Relaxed structures: HfZr2TiO8

The amount of N in HfZr2TiO8 was varied, by putting it in place of one O atom (next to 1 Hf and 2 Zr) in cells of 36 and 12 atoms. In each cell the atoms and the lattice relaxed.

N substituting for O (next to 1 Hf and 2 Zr) in HfZr2TiO8 (C222), 4.17% N, spin-polarized, relaxed in r2SCAN (VASP):
36
Lattice="-5.5708 0 5.5808 2.8115 -5.2049 5.6069 2.8115 5.2049 5.6069" pbc="T T T"
Hf 0.007 -0.001 2.796
O -1.415 -0.437 4.236
O 1.436 0.42 4.222
Zr 1.395 2.594 4.208
O 0.017 -3.192 5.598
O 2.786 -2.033 5.585
Ti -2.772 0.002 5.59
Ti 2.807 0.002 5.606
O 2.776 1.998 5.581
O 0.017 3.185 5.598
O -4.174 -0.413 6.899
O 1.373 -4.783 6.965
Zr 1.409 -2.614 6.971
O 1.45 -0.437 6.96
O -1.401 0.42 6.975
Zr -1.36 2.594 6.989
O 2.807 -3.128 8.397
N -2.768 -3.03 8.389
O 0.013 -2.082 8.388
Hf 0.028 -0.001 8.4
O 0.039 2.077 8.406
O -2.768 3.119 8.389
O 2.833 3.123 8.416
O -1.311 -4.78 9.833
O 1.473 0.422 9.839
Zr 1.438 2.59 9.832
Zr -1.324 -2.582 9.866
O -1.362 -0.413 9.879
O 4.198 -0.422 9.852
O 0.071 -3.207 11.222
Ti 2.829 -0.004 11.205
O 0.061 3.172 11.218
Zr -1.4 2.623 12.518
O 1.46 -0.422 12.558
O -1.414 0.424 12.552
Hf 0.044 0.011 13.996

N substituting for O (next to 1 Hf and 2 Zr) in HfZr2TiO8 (C222), 4.17% N, spin-polarized, relaxed in PBEsol (VASP):
36
Lattice="-5.5544 0 5.5635 2.8013 -5.1899 5.5875 2.8013 5.1899 5.5875" pbc="T T T"
Hf 0.005 0 2.786
O -1.42 -0.438 4.218
O 1.428 0.423 4.211
Zr 1.392 2.589 4.195
O 0.016 -3.185 5.58
O 2.761 -2.028 5.551
Ti -2.763 0.005 5.576
Ti 2.796 0.005 5.583
O 2.769 1.993 5.562
O 0.016 3.175 5.58
O 1.367 -4.768 6.939
Zr 1.402 -2.607 6.946
O -4.161 -0.414 6.875
O 1.452 -0.438 6.941
O -1.396 0.423 6.948
Zr -1.36 2.589 6.964
O 2.797 -3.115 8.367
N -2.761 -3.026 8.361
O 0.002 -2.079 8.35
Hf 0.027 0 8.373
O 0.036 2.075 8.379
O -2.761 3.107 8.361
O 2.832 3.111 8.396
O -1.308 -4.767 9.803
Zr -1.331 -2.577 9.825
O -1.361 -0.414 9.848
O 4.18 -0.423 9.82
O 1.466 0.422 9.808
Zr 1.431 2.583 9.801
O 0.064 -3.197 11.184
Ti 2.817 -0.005 11.167
O 0.072 3.162 11.196
O 1.455 -0.423 12.514
O -1.413 0.423 12.507
Zr -1.39 2.612 12.485
Hf 0.04 0.018 13.949

N substituting for O (next to 1 Hf and 2 Zr) in HfZr2TiO8 (C222), 12.5% N, spin-polarized, relaxed in r2SCAN (VASP):
12
Lattice="5.6132 0 0.0509 0.0511 0 5.6375 2.8066 -5.2016 0.0255" pbc="T T T"
O 2.807 -2.042 0.025
Ti 2.807 -0.001 0.025
O 5.613 -3.23 0.051
O 1.405 -0.413 1.34
Zr 6.993 -2.602 1.415
O 6.971 -4.793 1.456
Hf 2.832 -5.193 2.844
N 2.832 -3.031 2.844
O 5.639 -2.096 2.87
O 4.307 -4.793 4.283
Zr 4.285 -2.602 4.324
O 4.259 -0.413 4.348

N substituting for O (next to 1 Hf and 2 Zr) in HfZr2TiO8 (C222), 12.5% N, spin-polarized, relaxed in PBEsol (VASP):
12
Lattice="5.5915 0 0.0445 0.0446 0 5.6173 2.7958 -5.1871 0.0223" pbc="T T T"
Ti 5.592 -5.186 0.045
O 5.592 -3.222 0.045
O 2.796 -2.037 0.022
O 1.405 -0.414 1.336
O 6.945 -4.78 1.438
Zr 6.97 -2.595 1.407
Hf 2.818 -5.17 2.831
N 2.818 -3.027 2.831
O 5.614 -2.091 2.853
O 4.283 -4.78 4.268
Zr 4.258 -2.595 4.299
O 4.231 -0.414 4.325
